Mn4Nb2O9 (P-3c1)

The starting structure is Materials Project mp-31901.

VASP relaxed the atoms and the lattice in PBE+U, with PBE PAW potentials (O, Mn_pv, Nb_pv), a 520 eV cutoff, Gaussian smearing of 0.05 eV, U = 3.9 eV on Mn d and 5×5×2 k-points along the computed cell's own vectors. r2SCAN was run once at that geometry, with no U, from the same starting spins. The spins are collinear and spin–orbit coupling is left out, so no moment has an orbital part. An atom's moment is the part within a sphere round it, so the atoms' moments needn't add up to the cell's. In a test, such moments on V to Ni lay typically 0.2 to 0.4 μB from measured ordered moments. In a test, a search of spin orders like the one below ended with antiparallel spins for three in four known antiferromagnets, and with parallel ones for seven in eight ferromagnets.

Computing times, on virtual CPUs of a shared Intel Xeon server
Method | k-points | Work | Runs | Total CPU time
PBE+U (VASP) | 5×5×2 | 1 cell of 30 atoms, relaxed | 6 | 3.2 h
r2SCAN (VASP) | 5×5×2 | 1 cell of 30 atoms, fixed geometry | 1 | 59 min
A total includes any relaxation, mostly from another method's geometry, and further runs for band edges, spin states, other properties or references, whose cells and meshes can differ.

The PBE+U formation energy is against the pure elements, each relaxed by the same method but with no U on Mn. It includes the fitted corrections of Wang et al. (2021) that the Materials Project uses: −0.687 eV for each O and −1.668 eV for each Mn. In a test on known compounds, such values lay typically 0.05 eV per atom from measured enthalpies, and over 0.18 in one case of ten. It doesn't show whether the crystal is stable against other compounds.

Net spin moment of the 30-atom cell: PBE+U gives 0.00 μB, r2SCAN gives 0.00 μB
Formation energy: PBE+U gives −2.541 eV/atom
Volume: PBE+U gives 12.18 Å³ per atom

In PBE+U the state given has antiparallel spins that cancel, and a gap at the computed k-points. Its spins started with sizes of 5 μB on Mn. The crystal was first relaxed from a start with parallel spins, and two other patterns of signs were then tried at that geometry. The lower lay 36 meV per atom of Mn below the first state, so it was relaxed in its turn and is the one given. The first had parallel spins, with a net moment of 40.00 μB for this cell. An order that wasn't tried may lie lower. The relaxation kept the symmetry of the atoms and their starting spins. Any distortions of under 0.02 Å were then averaged out.

The crystal is trigonal (P-3c1). Its 30-atom cell in POSCAR format:
Mn4Nb2O9
1.0
5.3906 0 0
-2.6953 4.6684 0
0 0 14.5165
O Mn Nb
18 8 4
Direct
0.7211 0.7211 0.75
0.2789 0 0.75
0 0.2789 0.75
0.2789 0.2789 0.25
0.7211 0 0.25
0 0.7211 0.25
0.3368 0.3091 0.9144
0.9723 0.6632 0.9144
0.6909 0.0277 0.9144
0.6632 0.9723 0.5856
0.0277 0.6909 0.5856
0.3091 0.3368 0.5856
0.6909 0.6632 0.4144
0.9723 0.3091 0.4144
0.3368 0.0277 0.4144
0.3091 0.9723 0.0856
0.0277 0.3368 0.0856
0.6632 0.6909 0.0856
0.6667 0.3333 0.8032
0.6667 0.3333 0.3032
0.6667 0.3333 0.5179
0.6667 0.3333 0.0179
0.3333 0.6667 0.6968
0.3333 0.6667 0.1968
0.3333 0.6667 0.9821
0.3333 0.6667 0.4821
0 0 0.6424
0 0 0.8576
0 0 0.3576
0 0 0.1424

Spin moments in μB, in the same order of atoms:
PBE+U: 0.00 0.00 0.00 0.00 0.00 0.00 0.01 0.01 0.01 −0.01 −0.01 −0.01 0.01 0.01 0.01 −0.01 −0.01 −0.01 4.58 4.58 4.59 4.59 −4.58 −4.58 −4.59 −4.59 0.03 −0.03 −0.03 0.03
r2SCAN: 0.00 0.00 0.00 0.00 0.00 0.00 0.02 0.02 0.02 −0.02 −0.02 −0.02 0.02 0.02 0.02 −0.02 −0.02 −0.02 4.48 4.48 4.49 4.49 −4.48 −4.48 −4.49 −4.49 0.04 −0.04 −0.04 0.04

The measured lattice constant a is 5.3265 Å at 295 K (Jana et al., 2026; the middle of 5 reports), while PBE+U gives 5.391 Å. The measured lattice constant c is 14.3154 Å (Rohweder and Müller-Buschbaum, 1988; the middle of 5 reports), while PBE+U gives 14.517 Å.